Ti2Ta2NbVSi12 (C2)

Ti2Ta2NbVSi12 was built from TiTaVSi6 (P2; itself made from TaSi2 by substitution) by replacing 50% of the V by Nb in an ordered pattern.

Method
We optimised the atoms and lattice with plane-wave r2SCAN in VASP, keeping the symmetry. For comparison we relaxed it with PBEsol (VASP) and the machine-learned potential PET-MAD-S 1.6.

Computing times, on virtual CPUs of a shared server
Method | k-points | One run
r2SCAN (VASP) | 7×4×4 | not given
r2SCAN (GPAW) | 7×4×4 | 8.2 min on 8 CPUs
PBEsol (VASP) | 7×4×4 | not given
rSCAN (Quantum ESPRESSO) | 7×4×4 | not given
PET-MAD-S 1.6 | n/a | under 1 s on 1 CPU
One run is the wall time to compute the 18-atom cell from scratch, at fixed geometry with those k-points, plus any analysis of its bands, orbitals and charges, which differs between methods.

The density of states is a broadened average over interpolated bands, and can be 20% or more from the value at the Fermi level itself.

Properties
Formation energy (eV/atom): r2SCAN gives −0.489, PBEsol gives −0.628, PET-MAD-S 1.6 gives −0.492
Volume per atom (Å³): r2SCAN gives 14.00, PBEsol gives 13.87, PET-MAD-S 1.6 gives 13.86
Bulk modulus (GPa): PET-MAD-S 1.6 gives 155
Density of states within 0.4 eV of E_F (states/eV per atom): r2SCAN gives 0.27, PBEsol gives 0.30

It has no band gap in r2SCAN.

Stability
At 0 K, PET-MAD-S 1.6 finds no imaginary vibration in a supercell of 36 atoms.

Structure
{"space_group": "C2 (No. 5)", "abc_angstrom": [9.434, 13.042, 4.734], "angles": [90, 120.08, 90], "sites": [["Si", "4c", 0.1733, 0.7498, 0.1544], ["Si", "4c", 0.1671, 0.2466, 0.1525], ["Si", "4c", 0.3275, 0.0844, 0.3198], ["Si", "4c", 0.1636, 0.0848, 0.6737], ["Si", "4c", 0.0897, 0.4155, 0.8372], ["Si", "4c", 0.4138, 0.419, 0.1605], ["Ti", "2b", 0, 0.7506, 0.5], ["Ti", "2b", 0, 0.2509, 0.5], ["Nb", "2a", 0, 0.5831, 0], ["V", "2a", 0, 0.0828, 0], ["Ta", "4c", 0.2504, 0.4162, 0.498]]}